Relaxed structures: Sr2ZrNbO6

In Sr2ZrNbO6, every Zr atom was replaced by Ti or Hf. Each began in the structure of Sr2ZrNbO6, and the atoms and the lattice relaxed within its symmetry.

Sr2TiNbO6 (P4/mmm), held on the lattice of Sr2ZrNbO6, relaxed in PBE (Quantum ESPRESSO):
{"group": "P4/mmm", "cell": {"a": 4.117, "c": 8.241}, "sites": [["Nb", "1b", 0, 0, 0.5], ["O", "2e", 0, 0.5, 0.5], ["O", "2f", 0, 0.5, 0], ["O", "2g", 0, 0, 0.2506], ["Sr", "2h", 0.5, 0.5, 0.2322], ["Ti", "1a", 0, 0, 0]]}
